Relaxed structures: In3GaSe4

A uniaxial stress strained In3GaSe4 along [010]. Positive strain is tensile. Indices refer to the conventional cell of the ordered crystal (Cm). On the hexagonal axes of the simpler crystal in which Ga and In aren't told apart, [010] is of the type <11-20>. The atoms and the rest of the lattice relaxed, so that the only stress is the imposed one.

In3GaSe4 (Cm), +1.2% uniaxial strain along [010], relaxed in PBE+D3(BJ):
{"group": "Cm", "cell": {"a": 16.557, "b": 4.012, "c": 6.862, "beta": 97.65}, "sites": [["Ga", "2a", 0.0014, 0, 0.9957], ["In", "2a", 0.3302, 0, 0.4471], ["In", "2a", 0.3401, 0.5, 0.946], ["In", "2a", 0.4991, 0, 0.5033], ["Se", "2a", 0.0693, 0.5, 0.1731], ["Se", "2a", 0.0761, 0, 0.705], ["Se", "2a", 0.2526, 0.5, 0.5908], ["Se", "2a", 0.2581, 0, 0.0813]]}

In3GaSe4 (Cm), +2.4% uniaxial strain along [010], relaxed in PBE+D3(BJ):
{"group": "Cm", "cell": {"a": 16.486, "b": 4.06, "c": 6.839, "beta": 97.35}, "sites": [["Ga", "2a", 0.0016, 0, 0.9954], ["In", "2a", 0.33, 0, 0.4492], ["In", "2a", 0.3396, 0.5, 0.9479], ["In", "2a", 0.4996, 0, 0.5032], ["Se", "2a", 0.0693, 0.5, 0.1702], ["Se", "2a", 0.0761, 0, 0.7022], ["Se", "2a", 0.2526, 0.5, 0.5917], ["Se", "2a", 0.2581, 0, 0.0825]]}

In3GaSe4 (Cm), +3.6% uniaxial strain along [010], relaxed in PBE+D3(BJ):
{"group": "Cm", "cell": {"a": 16.403, "b": 4.107, "c": 6.817, "beta": 97.02}, "sites": [["Ga", "2a", 0.0018, 0, 0.995], ["In", "2a", 0.0001, 0.5, 0.5029], ["In", "2a", 0.3297, 0, 0.4514], ["In", "2a", 0.3391, 0.5, 0.9499], ["Se", "2a", 0.0694, 0.5, 0.1671], ["Se", "2a", 0.0762, 0, 0.6992], ["Se", "2a", 0.2526, 0.5, 0.5928], ["Se", "2a", 0.258, 0, 0.084]]}

In3GaSe4 (Cm), +3.6% uniaxial strain along [010], other dimensions held, relaxed in PBE+D3(BJ):
{"group": "Cm", "cell": {"a": 16.623, "b": 4.107, "c": 6.884, "beta": 97.93}, "sites": [["Ga", "2a", 0.001, 0, 0.9963], ["In", "2a", 0.3304, 0, 0.4487], ["In", "2a", 0.3397, 0.5, 0.9471], ["In", "2a", 0.4995, 0, 0.5045], ["Se", "2a", 0.0675, 0.5, 0.1719], ["Se", "2a", 0.0745, 0, 0.7045], ["Se", "2a", 0.2544, 0.5, 0.5889], ["Se", "2a", 0.26, 0, 0.0804]]}
